Computed properties of Ru2Co2PdNi3 (Pmm2)

This crystal was derived from Fe2Co2PdNi3 (Pmm2; itself made from Ni3Fe by substitution) by replacing Fe by Ru.

Structure relaxed by PBEsol in the program VASP. Also run on that structure: r2SCAN (GPAW) and all-electron LDA (VWN) (FLEUR). Relaxed separately: the machine-learned potential PET-OMat-S.

Computing times, on virtual CPUs of a shared server
Method | k-points | One run
PBEsol (VASP) | 10×10×5 | not given
LDA (VWN) (FLEUR) | 10×10×5 | 30 min on 8 CPUs
r2SCAN (GPAW) | 10×10×5 | not given
PET-OMat-S | n/a | under 1 s on 1 CPU
One run is the wall time to compute the 8-atom cell from scratch, at fixed geometry with those k-points, plus any analysis of its bands, orbitals and charges, which differs between methods.

The density of states is a broadened average over interpolated bands, and can be 20% or more from the value at the Fermi level itself. The spins were started parallel, and another order may lie lower.

The crystal is orthorhombic (Pmm2). Its primitive cell in POSCAR format:
Ru2Co2PdNi3
1.0
0 3.6632 0
3.6214 0 0
0 0 -7.071
Ru Co Ni Pd
2 2 3 1
Direct
0 0 0.9979
0 0 0.5037
0.5 0.5 0.9986
0 0.5 0.7577
0 0.5 0.2429
0.5 0 0.2421
0.5 0 0.7575
0.5 0.5 0.4996

Property | Method and value
Formation energy (eV/atom) | PBEsol gives 0.196, PET-OMat-S gives 0.185
Spin moment per atom (μB) | PBEsol gives 0.65, r2SCAN gives 1.23, LDA (VWN) gives 0.49
Volume per atom (Å³) | PBEsol gives 11.73, PET-OMat-S gives 12.28
Bulk modulus (GPa) | PET-OMat-S gives 190
Density of states at E_F (states/eV per atom) | PBEsol gives 1.60, r2SCAN gives 0.84, LDA (VWN) gives 1.69

It has no band gap in PBEsol, and the states at the Fermi level are mainly Ni d, Ru d and Co d. In Quantum ESPRESSO, PBEsol gives a spin moment per atom of 0.75 μB.

At 0 K, PET-OMat-S finds no imaginary vibration in a supercell of 32 atoms. In PBEsol it is unstable against its elements.